Relaxed structures: Ti2Mo2CN3

Shear strain was applied to Ti2Mo2CN3 between [001] and [100]. The strain is the decrease of the right angle between them, in hundredths of a radian. Indices refer to the conventional cell of the ordered crystal (Imm2). Only the atoms relaxed in the strained cells.

Ti2Mo2CN3 (Imm2), relaxed in r2SCAN (VASP):
{"group": "Imm2", "cell": {"a": 2.895, "b": 11.043, "c": 5.027}, "sites": [["C", "2b", 0, 0.5, 0.3368], ["Mo", "4d", 0, 0.1258, 0.9966], ["N", "2a", 0, 0, 0.3376], ["N", "4d", 0, 0.2445, 0.6667], ["Ti", "4d", 0, 0.3773, 0.9995]]}

Ti2Mo2CN3 (Imm2), relaxed in PBE (CP2K):
{"group": "Imm2", "cell": {"a": 2.903, "b": 11.126, "c": 5.031}, "sites": [["C", "2b", 0, 0.5, 0.3369], ["Mo", "4d", 0, 0.1259, 0.9976], ["N", "2a", 0, 0, 0.337], ["N", "4d", 0, 0.2447, 0.6667], ["Ti", "4d", 0, 0.3774, 0.9988]]}

Ti2Mo2CN3 (Imm2), +2.25% shear strain between [001] and [100], relaxed in PBEsol (VASP):
{"group": "Cm", "cell": {"a": 5.679, "b": 11.023, "c": 2.867, "beta": 119.02}, "sites": [["C", "2a", 0.163, 0, 0.6584], ["Mo", "4b", 0.0015, 0.1261, 0.0021], ["N", "2a", 0.164, 0.5, 0.6605], ["N", "4b", 0.333, 0.2452, 0.3363], ["Ti", "4b", 0.002, 0.3771, 0.0022]]}

Ti2Mo2CN3 (Imm2), +2.25% shear strain between [001] and [100], relaxed in r2SCAN (VASP):
{"group": "Cm", "cell": {"a": 5.745, "b": 11.042, "c": 2.896, "beta": 118.97}, "sites": [["C", "2a", 0.3369, 0.5, 0.3411], ["Mo", "4b", 0.4966, 0.3742, 0.9958], ["N", "2a", 0.3376, 0, 0.341], ["N", "4b", 0.1667, 0.2555, 0.6637], ["Ti", "4b", 0.4994, 0.1227, 0.9994]]}

Ti2Mo2CN3 (Imm2), +2.25% shear strain between [001] and [100], relaxed in PBE (CP2K):
{"group": "Cm", "cell": {"a": 5.752, "b": 11.125, "c": 2.903, "beta": 119.01}, "sites": [["C", "2a", 0.3369, 0.5, 0.3413], ["Mo", "4b", 0.4976, 0.3741, 0.9968], ["N", "2a", 0.337, 0, 0.3405], ["N", "4b", 0.1668, 0.2553, 0.6637], ["Ti", "4b", 0.4987, 0.1226, 0.9986]]}

Ti2Mo2CN3 (Imm2), +4.5% shear strain between [001] and [100], relaxed in PBEsol (VASP):
{"group": "Cm", "cell": {"a": 5.624, "b": 11.023, "c": 2.868, "beta": 118.05}, "sites": [["C", "2a", 0.163, 0, 0.6537], ["Mo", "4b", 0.0015, 0.1261, 0.0026], ["N", "2a", 0.164, 0.5, 0.657], ["N", "4b", 0.3329, 0.2452, 0.3395], ["Ti", "4b", 0.0021, 0.3772, 0.0026]]}

Ti2Mo2CN3 (Imm2), +4.5% shear strain between [001] and [100], relaxed in PBE (CP2K):
{"group": "Cm", "cell": {"a": 5.695, "b": 11.125, "c": 2.903, "beta": 118.04}, "sites": [["C", "2a", 0.1631, 0, 0.6542], ["Mo", "4b", 0.0024, 0.1259, 0.0039], ["N", "2a", 0.163, 0.5, 0.6561], ["N", "4b", 0.3331, 0.2448, 0.3392], ["Ti", "4b", 0.0015, 0.3774, 0.0017]]}

Ti2Mo2CN3 (Imm2), +6.75% shear strain between [001] and [100], relaxed in PBEsol (VASP):
{"group": "Cm", "cell": {"a": 5.568, "b": 11.023, "c": 2.868, "beta": 117.06}, "sites": [["C", "2a", 0.1629, 0, 0.6488], ["Mo", "4b", 0.0015, 0.126, 0.003], ["N", "2a", 0.1641, 0.5, 0.6535], ["N", "4b", 0.3326, 0.2453, 0.3426], ["Ti", "4b", 0.0024, 0.3771, 0.0032]]}

Ti2Mo2CN3 (Imm2), +6.75% shear strain between [001] and [100], relaxed in r2SCAN (VASP):
{"group": "Cm", "cell": {"a": 5.633, "b": 11.042, "c": 2.897, "beta": 117.01}, "sites": [["C", "2a", 0.3371, 0.5, 0.35], ["Mo", "4b", 0.4966, 0.3742, 0.9941], ["N", "2a", 0.3375, 0, 0.348], ["N", "4b", 0.1672, 0.2554, 0.6582], ["Ti", "4b", 0.4989, 0.1227, 0.9987]]}

Ti2Mo2CN3 (Imm2), +6.75% shear strain between [001] and [100], relaxed in PBE (CP2K):
{"group": "Cm", "cell": {"a": 5.639, "b": 11.125, "c": 2.904, "beta": 117.05}, "sites": [["C", "2a", 0.163, 0, 0.6495], ["Mo", "4b", 0.0024, 0.1259, 0.0046], ["N", "2a", 0.1631, 0.5, 0.6527], ["N", "4b", 0.3328, 0.2449, 0.3421], ["Ti", "4b", 0.0017, 0.3774, 0.0022]]}
